AgFeHf2F11 (C2/m)

The starting structure is that of NaMnZr2F11 (C2/m), with Mn replaced by Fe, Na replaced by Ag, and Zr replaced by Hf.

VASP relaxed the atoms and the lattice in PBE+U, with PBE PAW potentials (F, Fe_pv, Ag, Hf_pv), a 520 eV cutoff, Gaussian smearing of 0.05 eV, U = 5.3 eV on Fe d and 4×4×3 k-points along the computed cell's own vectors. r2SCAN was run once at that geometry, with no U, from the same starting spins. The spins are collinear and spin–orbit coupling is left out, so no moment has an orbital part. An atom's moment is the part within a sphere round it, so the atoms' moments needn't add up to the cell's. In a test, such moments on V to Ni lay typically 0.2 to 0.4 μB from measured ordered moments.

Computing times, on virtual CPUs of a shared Intel Xeon server
Method | k-points | Work | Runs | Total CPU time
PBE+U (VASP) | 4×4×3 | 1 cell of 15 atoms, relaxed | 3 | 84 min
r2SCAN (VASP) | 4×4×3 | 1 cell of 15 atoms, fixed geometry | 1 | 83 min
A total includes any relaxation, mostly from another method's geometry, and further runs for band edges, spin states, other properties or references, whose cells and meshes can differ.

The PBE+U formation energy is against the pure elements, each relaxed by the same method but with no U on Fe. It includes the fitted corrections of Wang et al. (2021) that the Materials Project uses: −0.462 eV for each F and −2.256 eV for each Fe. In a test on known compounds, such values lay typically 0.05 eV per atom from measured enthalpies, and over 0.18 in one case of ten. It doesn't show whether the crystal is stable against other compounds.

The crystal is monoclinic, C2/m (No. 12), with a = 9.382 Å, b = 6.993 Å, c = 7.781 Å, β = 115.6°. These and the sites are of the conventional cell, and the computed one has 15 atoms.

Element | Site | Position | Spin moment in PBE+U (μB) | Spin moment in r2SCAN (μB)
F | 8j | 0.0186, 0.2163, 0.3176 | 0.02 | 0.03
F | 2d | 0, 1/2, 1/2 | 0.00 | 0.00
F | 4g | 0, 0.3371, 0 | 0.00 | 0.00
F | 4i | 0.2515, 0, 0.6507 | 0.01 | 0.02
F | 4i | 0.2802, 0, 0.1150 | 0.00 | 0.00
Fe | 2c | 0, 0, 1/2 | 3.80 | 3.74
Ag | 2a | 0, 0, 0 | 0.00 | 0.00
Hf | 4i | 0.5109, 0, 0.2401 | 0.01 | 0.01

Net spin moment of the 15-atom cell: PBE+U gives 4.00 μB, r2SCAN gives 4.00 μB
Formation energy: PBE+U gives −3.488 eV/atom
Volume: PBE+U gives 15.34 Å³ per atom

In PBE+U the state given has parallel spins, and a gap at the computed k-points. Its spins started with sizes of 5 μB on Fe. The crystal was relaxed from a start with parallel spins. No other order was tried, so the true one is left open. The relaxation kept the symmetry of the atoms and their starting spins. Any distortions of under 0.02 Å were then averaged out.